Relaxed structures: Cd7S5Se2

In Cd7S5Se2, every Cd atom was replaced by Zn or Hg. Each began in the structure of Cd7S5Se2, and the atoms and the lattice relaxed within its symmetry.

Cd7S5Se2 (I-4m2), relaxed in PBE+D3 (SIESTA):
{"group": "I-4m2", "cell": {"a": 4.217, "c": 41.683}, "sites": [["Cd", "2b", 0, 0, 0.5], ["Cd", "4e", 0, 0, 0.0692], ["Cd", "4e", 0, 0, 0.2153], ["Cd", "4e", 0, 0, 0.3616], ["S", "2d", 0, 0.5, 0.75], ["S", "4f", 0, 0.5, 0.0346], ["S", "4f", 0, 0.5, 0.6038], ["Se", "4f", 0, 0.5, 0.1769]]}

Zn7S5Se2 (I-4m2), relaxed in PBE+D3 (SIESTA):
{"group": "I-4m2", "cell": {"a": 3.899, "c": 38.494}, "sites": [["S", "2d", 0, 0.5, 0.75], ["S", "4f", 0, 0.5, 0.0346], ["S", "4f", 0, 0.5, 0.6037], ["Se", "4f", 0, 0.5, 0.1768], ["Zn", "2b", 0, 0, 0.5], ["Zn", "4e", 0, 0, 0.0691], ["Zn", "4e", 0, 0, 0.2153], ["Zn", "4e", 0, 0, 0.3617]]}

Hg7S5Se2 (I-4m2), relaxed in PBE+D3 (SIESTA):
{"group": "I-4m2", "cell": {"a": 4.265, "c": 42.102}, "sites": [["Hg", "2b", 0, 0, 0.5], ["Hg", "4e", 0, 0, 0.0689], ["Hg", "4e", 0, 0, 0.2155], ["Hg", "4e", 0, 0, 0.3621], ["S", "2d", 0, 0.5, 0.75], ["S", "4f", 0, 0.5, 0.0344], ["S", "4f", 0, 0.5, 0.6034], ["Se", "4f", 0, 0.5, 0.1767]]}

Hg7S5Se2 (I-4m2), held on the lattice of Cd7S5Se2, relaxed in PBEsol (Quantum ESPRESSO):
{"group": "I-4m2", "cell": {"a": 4.18, "c": 41.291}, "sites": [["Hg", "2a", 0, 0, 0], ["Hg", "4e", 0, 0, 0.1385], ["Hg", "4e", 0, 0, 0.2847], ["Hg", "4e", 0, 0, 0.4308], ["S", "2c", 0, 0.5, 0.25], ["S", "4f", 0, 0.5, 0.1039], ["S", "4f", 0, 0.5, 0.5346], ["Se", "4f", 0, 0.5, 0.6769]]}

Hg7S5Se2 (I-4m2), held on the lattice of Cd7S5Se2, relaxed in PBE+D3 (SIESTA):
{"group": "I-4m2", "cell": {"a": 4.217, "c": 41.672}, "sites": [["Hg", "2a", 0, 0, 0], ["Hg", "4e", 0, 0, 0.1378], ["Hg", "4e", 0, 0, 0.2845], ["Hg", "4e", 0, 0, 0.4311], ["S", "2c", 0, 0.5, 0.25], ["S", "4f", 0, 0.5, 0.1034], ["S", "4f", 0, 0.5, 0.5345], ["Se", "4f", 0, 0.5, 0.6767]]}
